Relaxed structures: BaCaCuBiO5

In BaCaCuBiO5, one O atom in 20 (4-fold site) was replaced by N or Cl. All runs used one cell of 36 atoms, in which the atoms and the lattice relaxed.

BaCaCuBiO5 (P4mm), spin-polarized, relaxed in r2SCAN:
{"group": "P4mm", "cell": {"a": 4.004, "c": 8.577}, "sites": [["Ba", "1a", 0, 0, 0.9973], ["Bi", "1b", 0.5, 0.5, 0.6516], ["Ca", "1a", 0, 0, 0.3878], ["Cu", "1b", 0.5, 0.5, 0.2128], ["O", "1b", 0.5, 0.5, 0.8934], ["O", "2c", 0, 0.5, 0.2134], ["O", "2c", 0, 0.5, 0.5666]]}

N substituting for O (4-fold site) in BaCaCuBiO5 (P4mm), 1 in 20, spin-polarized, relaxed in r2SCAN:
36
Lattice="0 -7.9657 0 -8.007 0 0 4.0035 -3.9828 -8.5727" pbc="T T T"
Cu 2.002 -9.951 -6.756
O -2.002 -7.966 -6.769
O 2.002 -7.966 -6.811
Cu 2.002 -5.981 -6.756
O -4.001 -9.956 -6.744
Cu -2.002 -9.957 -6.749
O -0.003 -9.956 -6.744
O -4.001 -5.976 -6.744
Cu -2.002 -5.975 -6.749
O -0.003 -5.976 -6.744
O -2.002 -3.983 -6.742
O 2.002 -3.983 -6.704
Ca -4.003 -7.966 -5.25
Ca 0 -7.966 -5.25
Ca -4.012 -3.983 -5.211
Ca 0.009 -3.983 -5.211
N -6.005 -7.966 -3.762
O -2.002 -7.966 -3.749
O -4.011 -5.919 -3.704
O 0.008 -5.919 -3.704
O -2.002 -3.983 -3.729
O -4.011 -2.047 -3.704
O 0.008 -2.047 -3.704
O -6.005 -3.983 -3.591
Bi -6.005 -6.032 -2.98
Bi -2.002 -5.972 -2.986
Bi -2.002 -1.994 -2.986
Bi -6.005 -1.934 -2.98
O -6.005 -5.962 -0.921
O -2.002 -5.99 -0.907
O -6.005 -2.004 -0.921
O -2.002 -1.976 -0.907
Ba -4.014 -3.983 -0.067
Ba 0.011 -3.983 -0.067
Ba -4.004 -7.966 -0.027
Ba 0.001 -7.966 -0.027

N substituting for O (4-fold site) in BaCaCuBiO5 (P4mm), 1 in 20, spin-polarized, relaxed in PBEsol (doubtful):
36
Lattice="0 -7.8913 0 -7.9734 0 0 3.9867 -3.9457 -8.5643" pbc="T T T"
Cu -1.993 -9.865 -6.755
Cu 1.993 -9.858 -6.773
O -1.993 -7.891 -6.776
O 1.993 -7.891 -6.818
Cu -1.993 -5.918 -6.755
Cu 1.993 -5.925 -6.773
O -1.993 -3.946 -6.75
O -3.979 -9.862 -6.744
O -0.007 -9.862 -6.744
O -3.979 -5.92 -6.744
O -0.007 -5.92 -6.744
O 1.993 -3.946 -6.712
Ca -3.975 -7.891 -5.244
Ca -0.012 -7.891 -5.244
Ca -3.993 -3.946 -5.206
Ca 0.006 -3.946 -5.206
N -5.98 -7.891 -3.811
O -1.993 -7.891 -3.772
O -1.993 -3.946 -3.767
O -3.994 -5.867 -3.712
O 0.008 -5.867 -3.712
O -3.994 -2.024 -3.712
O 0.008 -2.024 -3.712
O -5.98 -3.946 -3.628
Bi -5.98 -5.98 -2.965
Bi -5.98 -1.911 -2.965
Bi -1.993 -5.914 -2.946
Bi -1.993 -1.977 -2.946
O -5.98 -5.912 -0.902
O -5.98 -1.98 -0.902
O -1.993 -5.929 -0.848
O -1.993 -1.963 -0.848
Ba -3.997 -3.946 -0.038
Ba 0.011 -3.946 -0.038
Ba -3.986 0 0
Ba -0.001 0 0

Cl substituting for O (4-fold site) in BaCaCuBiO5 (P4mm), 1 in 20, spin-polarized, relaxed in r2SCAN:
36
Lattice="0 -7.7044 0 -8.2478 0 0 4.1239 -3.8522 -8.9917" pbc="T T T"
Ba -4.136 -3.852 -8.868
Ba 0.012 -3.852 -8.868
O 2.062 -7.704 -7.768
Cu -2.062 -9.659 -7.117
Cu 2.062 -9.551 -7.117
O -2.062 -7.704 -7.143
Cu 2.062 -5.858 -7.117
Cu -2.062 -5.75 -7.117
O -4.08 -9.624 -7.003
O -0.044 -9.624 -7.003
O -4.08 -5.785 -7.003
O -0.044 -5.785 -7.003
O -2.062 -3.852 -7.04
O 2.062 -3.852 -6.871
Ca -3.752 -7.704 -5.608
Ca -0.371 -7.704 -5.608
Ca -4.182 -3.852 -5.401
Ca 0.059 -3.852 -5.401
Cl 2.062 -7.704 -5.042
O -2.062 -7.704 -4.048
O -2.062 -3.852 -4.028
O -4.083 -5.791 -3.731
O -0.041 -5.791 -3.731
O -4.083 -1.913 -3.731
O -0.041 -1.913 -3.731
O -6.186 -3.852 -3.609
Bi -2.062 -5.778 -3.125
Bi -2.062 -1.927 -3.125
Bi -6.186 -5.839 -2.875
Bi -6.186 -1.865 -2.875
O -2.062 -5.88 -1.081
O -2.062 -1.824 -1.081
O -6.186 -5.705 -0.742
O -6.186 -2 -0.742
Ba -8.179 -3.852 -0.095
Ba -4.193 -3.852 -0.095

Cl substituting for O (4-fold site) in BaCaCuBiO5 (P4mm), 1 in 20, spin-polarized, relaxed in PBEsol (doubtful):
36
Lattice="0 -7.6753 0 -8.1752 0 0 4.0876 -3.8377 -8.9329" pbc="T T T"
Ba -4.105 -3.838 -8.803
Ba 0.018 -3.838 -8.803
O 2.044 -7.675 -7.661
Cu -2.044 -9.622 -7.108
Cu 2.044 -9.528 -7.071
O -2.044 -7.675 -7.108
Cu 2.044 -5.823 -7.071
Cu -2.044 -5.729 -7.108
O -4.082 -9.583 -6.983
O -0.006 -9.583 -6.983
O -4.082 -5.767 -6.983
O -0.006 -5.767 -6.983
O -2.044 -3.838 -6.941
O 2.044 -3.838 -6.871
Ca -3.728 -7.675 -5.579
Ca -0.36 -7.675 -5.579
Ca -4.134 -3.838 -5.365
Ca 0.046 -3.838 -5.365
Cl 2.044 -7.675 -4.949
O -2.044 -7.675 -4.034
O -2.044 -3.838 -3.995
O -4.055 -5.776 -3.744
O -0.033 -5.776 -3.744
O -4.055 -1.899 -3.744
O -0.033 -1.899 -3.744
O -6.131 -3.838 -3.646
Bi -2.044 -5.759 -3.085
Bi -2.044 -1.916 -3.085
Bi -6.131 -5.809 -2.849
Bi -6.131 -1.867 -2.849
O -2.044 -5.847 -1.029
O -2.044 -1.829 -1.029
O -6.131 -5.699 -0.692
O -6.131 -1.976 -0.692
Ba -8.116 -3.838 -0.071
Ba -4.146 -3.838 -0.071
